Computed properties of Ir3Al5 (P2/m)

Ir3Al5 was built from Ag3Al5 (P2/m) by replacing Ag by Ir.

Our DFT code relaxed the cell in r2SCAN, with our DFT code's soft PAW datasets, plane waves to 500 eV, Gaussian smearing of 0.1 eV. A copy was also relaxed with the hybrid HSE06 (our DFT code).

Computing times, on virtual CPUs of a shared AMD EPYC server
Method | k-points | One run
r2SCAN (our DFT code) | 6×11×5 | 68 s on 1 CPU
r2SCAN+SOC (our DFT code) | 6×11×5 | 64 s on 2 CPUs
MS-PBEl (VASP) | 6×11×5 | not given
HSE06 (our DFT code) | 5×9×4 | 74 s on 2 CPUs
HSE12s+SOC (our DFT code) | 5×9×4 | 2.2 min on 8 CPUs
One run is the wall time to compute the 8-atom cell from scratch, at fixed geometry with those k-points, plus any analysis of its bands, orbitals and charges, which differs between methods.

The resistivity is only the part that phonons cause in a perfect, ordered crystal, by the Boltzmann equation with harmonic phonons and no thermal expansion. In tests, half of 74 compounds measured 1.1 to 2 times r2SCAN's value, or 1.2 to 2.1 times PBEsol's, in part from their defects. A quarter measured more, carbides often several times as much, and a few about a third less than was computed. Spin-orbit coupling is left out, and can matter with Ir: in tests with Ta, W, Re, Ir and Pt, leaving it out put the resistivity 4 to 36% low. The mean over directions is the inverse of the mean conductivity, and is near a polycrystal's value. HSE06 tends to make a metal's bands too wide and its moments too large, so a GGA is often nearer to measurement.

data_Ir3Al5
_symmetry_space_group_name_H-M 'P2/m'
_symmetry_Int_Tables_number 10
_cell_length_a 6.617
_cell_length_b 2.896
_cell_length_c 6.738
_cell_angle_alpha 90
_cell_angle_beta 100.54
_cell_angle_gamma 90
loop_
_atom_site_label
_atom_site_fract_x
_atom_site_fract_y
_atom_site_fract_z
Al1 0.5 0 0.5
Al2 0.6814 0 0.1395
Al3 0.0516 0.5 0.3189
Ir1 0 0 0
Ir2 0.3875 0.5 0.1928

Property | r2SCAN | HSE06
Formation energy (eV/atom) | −0.595 | −0.696
Volume per atom (Å³) | 15.87 | 15.72
Resistivity from phonons at 300 K (mean over directions), in μΩ cm | 29.2 | n/a
Bulk modulus (GPa) | n/a | 139

It has no band gap in r2SCAN. It has none in HSE06 or HSE12s+SOC either. Local-orbital vdW-DF2 in the program SIESTA disagrees on the volume per atom, giving 17.71 Å³.

At 0 K, r2SCAN finds no imaginary vibration in a supercell of 128 atoms.